Relaxed structures: Mn3Fe3GaBi

A uniaxial stress strained Mn3Fe3GaBi along [0001]. Positive strain is tensile. Indices refer to the conventional cell of the ordered crystal (P-6m2). The atoms and the rest of the lattice relaxed, so that the only stress is the imposed one.

Mn3Fe3GaBi (P-6m2), -1% uniaxial strain along [0001], spin-polarized, relaxed in PBE (VASP):
{"group": "P-6m2", "cell": {"a": 5.448, "c": 4.196}, "sites": [["Bi", "1c", "1/3", "2/3", 0], ["Fe", "3j", 0.3114, 0.1557, 0], ["Ga", "1f", "2/3", "1/3", 0.5], ["Mn", "3k", 0.1472, 0.2944, 0.5]]}

Mn3Fe3GaBi (P-6m2), -2% uniaxial strain along [0001], spin-polarized, relaxed in PBE (VASP):
{"group": "P-6m2", "cell": {"a": 5.464, "c": 4.154}, "sites": [["Bi", "1c", "1/3", "2/3", 0], ["Fe", "3j", 0.3112, 0.1556, 0], ["Ga", "1f", "2/3", "1/3", 0.5], ["Mn", "3k", 0.1467, 0.2934, 0.5]]}

Mn3Fe3GaBi (P-6m2), -3% uniaxial strain along [0001], spin-polarized, relaxed in PBE (VASP):
{"group": "P-6m2", "cell": {"a": 5.484, "c": 4.112}, "sites": [["Bi", "1c", "1/3", "2/3", 0], ["Fe", "3j", 0.3111, 0.1556, 0], ["Ga", "1f", "2/3", "1/3", 0.5], ["Mn", "3k", 0.1462, 0.2923, 0.5]]}

Mn3Fe3GaBi (P-6m2), -3% uniaxial strain along [0001], other dimensions held, spin-polarized, relaxed in PBE (VASP):
{"group": "P-6m2", "cell": {"a": 5.433, "c": 4.112}, "sites": [["Bi", "1c", "1/3", "2/3", 0], ["Fe", "3j", 0.313, 0.1565, 0], ["Ga", "1f", "2/3", "1/3", 0.5], ["Mn", "3k", 0.147, 0.294, 0.5]]}
